Relaxed structures: MoVS4

A uniaxial stress strained MoVS4 along [1-100]. Positive strain is tensile. The atoms and the rest of the lattice relaxed, so that the only stress is the imposed one.

MoVS4 (P-3m1), -1% uniaxial strain along [1-100], spin-polarized, relaxed in PBE+D3(BJ) (VASP):
{"group": "C2/m", "cell": {"a": 5.39, "b": 3.151, "c": 23.669, "beta": 90.01}, "sites": [["Mo", "4i", 0.1664, 0.5, 0.8726], ["S", "4i", 0.1675, 0.5, 0.5601], ["S", "4i", 0.1676, 0.5, 0.6855], ["S", "4i", 0.1677, 0.5, 0.0611], ["S", "4i", 0.1678, 0.5, 0.1937], ["V", "4i", 0.1667, 0.5, 0.3773]]}

MoVS4 (P-3m1), -0.5% uniaxial strain along [1-100], spin-polarized, relaxed in PBE+D3(BJ) (VASP):
{"group": "C2/m", "cell": {"a": 5.417, "b": 3.147, "c": 23.653, "beta": 90.01}, "sites": [["Mo", "4i", 0.1665, 0.5, 0.8725], ["S", "4i", 0.1671, 0.5, 0.5602], ["S", "4i", 0.1671, 0.5, 0.6854], ["S", "4i", 0.1672, 0.5, 0.0612], ["S", "4i", 0.1672, 0.5, 0.1937], ["V", "4i", 0.1667, 0.5, 0.3774]]}

MoVS4 (P-3m1), +0.5% uniaxial strain along [1-100], spin-polarized, relaxed in PBE+D3(BJ) (VASP):
{"group": "C2/m", "cell": {"a": 5.471, "b": 3.139, "c": 23.619, "beta": 90.01}, "sites": [["Mo", "4i", 0.1668, 0.5, 0.1275], ["S", "4i", 0.1661, 0.5, 0.8063], ["S", "4i", 0.1662, 0.5, 0.9387], ["S", "4i", 0.1662, 0.5, 0.3147], ["S", "4i", 0.1663, 0.5, 0.4398], ["V", "4i", 0.1667, 0.5, 0.6226]]}

MoVS4 (P-3m1), +1% uniaxial strain along [1-100], spin-polarized, relaxed in PBE+D3(BJ) (VASP):
{"group": "C2/m", "cell": {"a": 5.499, "b": 3.136, "c": 23.601, "beta": 90.01}, "sites": [["Mo", "4i", 0.1669, 0.5, 0.1275], ["S", "4i", 0.1656, 0.5, 0.8063], ["S", "4i", 0.1657, 0.5, 0.9386], ["S", "4i", 0.1658, 0.5, 0.3147], ["S", "4i", 0.1659, 0.5, 0.4398], ["V", "4i", "1/6", 0.5, 0.6226]]}

MoVS4 (P-3m1), +1% uniaxial strain along [1-100], other dimensions held, spin-polarized, relaxed in PBE+D3(BJ) (VASP):
{"group": "C2/m", "cell": {"a": 5.499, "b": 3.143, "c": 23.636, "beta": 90.0}, "sites": [["Mo", "4i", 0.1669, 0.5, 0.1275], ["S", "4i", 0.1659, 0.5, 0.9385], ["S", "4i", 0.1659, 0.5, 0.8065], ["S", "4i", 0.166, 0.5, 0.4397], ["S", "4i", 0.166, 0.5, 0.3148], ["V", "4i", 0.1667, 0.5, 0.6226]]}
